Relaxed structures: CoNiB

Biaxial strain was applied to CoNiB in the (001) plane. Positive strain is tensile. Indices refer to the conventional cell of the ordered crystal (Ima2). On the tetragonal axes of the simpler crystal in which Co and Ni aren't told apart, (001) is of the type {100}. The atoms and the rest of the lattice relaxed, so that the only stress is the imposed one.

CoNiB (Ima2), -1.6% biaxial strain in the (001) plane, spin-polarized, relaxed in PBEsol (VASP):
{"group": "Ima2", "cell": {"a": 4.091, "b": 4.837, "c": 4.999}, "sites": [["B", "4a", 0, 0, 0.2529], ["Co", "4b", 0.25, 0.166, 0.5814], ["Ni", "4b", 0.25, 0.6634, 0.4157]]}

CoNiB (Ima2), -0.8% biaxial strain in the (001) plane, spin-polarized, relaxed in PBEsol (VASP):
{"group": "Ima2", "cell": {"a": 4.124, "b": 4.877, "c": 4.959}, "sites": [["B", "4a", 0, 0, 0.2529], ["Co", "4b", 0.25, 0.1675, 0.5816], ["Ni", "4b", 0.25, 0.6646, 0.4155]]}

CoNiB (Ima2), +0.8% biaxial strain in the (001) plane, spin-polarized, relaxed in PBEsol (VASP):
{"group": "Ima2", "cell": {"a": 4.19, "b": 4.955, "c": 4.885}, "sites": [["B", "4a", 0, 0, 0.2529], ["Co", "4b", 0.25, 0.1703, 0.582], ["Ni", "4b", 0.25, 0.6667, 0.4151]]}

CoNiB (Ima2), +1.6% biaxial strain in the (001) plane, spin-polarized, relaxed in PBEsol (VASP):
{"group": "Ima2", "cell": {"a": 4.224, "b": 4.995, "c": 4.85}, "sites": [["B", "4a", 0, 0, 0.2529], ["Co", "4b", 0.25, 0.1716, 0.5822], ["Ni", "4b", 0.25, 0.6677, 0.4149]]}

CoNiB (Ima2), +1.6% biaxial strain in the (001) plane, other dimensions held, spin-polarized, relaxed in PBEsol (VASP):
{"group": "Ima2", "cell": {"a": 4.224, "b": 4.995, "c": 4.921}, "sites": [["B", "4a", 0, 0, 0.253], ["Co", "4b", 0.25, 0.1709, 0.5815], ["Ni", "4b", 0.25, 0.6671, 0.4155]]}
